Crystal record: Ag2ZnAlTe4 (Aem2)

This crystal was derived from Ag2ZnAlTe4 (I-4) by rearranging the Al and Ag atoms into a pattern of space group Aem2.

The geometry is from r2SCAN (our DFT code, 500 eV cutoff) under symmetry constraints. Single-point runs followed with the hybrid HSE06 (our DFT code). Values from PBEsol (our DFT code) and the machine-learned potential PET-OMat-S follow a separate relaxation.

Computing times, on virtual CPUs of a shared AMD EPYC server
Method | k-points | One run
r2SCAN (our DFT code) | 5×5×4 | 2.3 min on 2 CPUs
r2SCAN (VASP) | 5×5×4 | not given
PBEsol (our DFT code) | 5×5×4 | 2.5 min on 1 CPU
OFR2 (VASP) | 5×5×4 | not given
r2SCAN+SOC (our DFT code) | 5×5×4 | 2.2 min on 6 CPUs
HSE06 (our DFT code) | 5×5×4 | 98 s on 16 CPUs
PET-OMat-S | n/a | under 1 s on 1 CPU
One run is the wall time to compute the 16-atom cell from scratch, at fixed geometry with those k-points, plus any analysis of its bands, orbitals and charges, which differs between methods.

HSE06 tends to make a metal's bands too wide and its moments too large, so a GGA is often nearer to measurement. The density of states is a broadened average over interpolated bands, and can be 20% or more from the value at the Fermi level itself.

The crystal is orthorhombic, Aem2 (No. 39), with a = 8.908 Å, b = 8.658 Å, c = 12.569 Å. Its sites are Al 4b (1/2, 0, 0.0108); Ag 4a (0, 0, 0.4941), 4c (0.742, 1/4, 0.2521); Zn 4c (0.251, 1/4, 0.2497); Te 8d (0.255, 0.007, 0.1237), 4c (0.490, 1/4, 0.3834), 4c (0.006, 1/4, 0.3626).

Property | Method and value
Formation energy (eV/atom) | r2SCAN gives −0.325, PBEsol gives −0.203, PET-OMat-S gives −0.280
Volume per atom (Å³) | r2SCAN gives 30.30, PBEsol gives 29.38, PET-OMat-S gives 31.08
Bulk modulus (GPa) | PET-OMat-S gives 41
Density of states within 0.4 eV of E_F (states/eV per atom) | r2SCAN gives 0.43, HSE06 gives 0.37, PBEsol gives 0.40

It has no band gap in r2SCAN, and the states at the Fermi level are mainly Te p. It has none in HSE06 either.

At 0 K, PET-OMat-S finds no imaginary vibration in a supercell of 64 atoms. In r2SCAN another ordering, of space group Fmm2, lies 13 meV/atom lower.